Relaxed structures: Si

In pure Si, a fraction x of the Si atoms was replaced by Sn. Every composition used one cell of 4 atoms, and the atoms and the lattice relaxed.

SnSi3 (P3m1), relaxed in PBE:
{"group": "P3m1", "cell": {"a": 4.054, "c": 6.734}, "sites": [["Si", "1b", "1/3", "2/3", 0.4556], ["Si", "1c", "2/3", "1/3", 0.5632], ["Si", "1c", "2/3", "1/3", 0.9159], ["Sn", "1b", "1/3", "2/3", 0.0653]]}

Sn3Si (P3m1), relaxed in PBE:
{"group": "P3m1", "cell": {"a": 4.476, "c": 7.414}, "sites": [["Si", "1b", "1/3", "2/3", 0.4377], ["Sn", "1b", "1/3", "2/3", 0.0814], ["Sn", "1c", "2/3", "1/3", 0.5463], ["Sn", "1c", "2/3", "1/3", 0.9346]]}

Sn (P63/mmc), relaxed in PBE:
{"group": "P6_3/mmc", "cell": {"a": 4.692, "c": 7.712}, "sites": [["Sn", "4f", "1/3", "2/3", 0.0626]]}
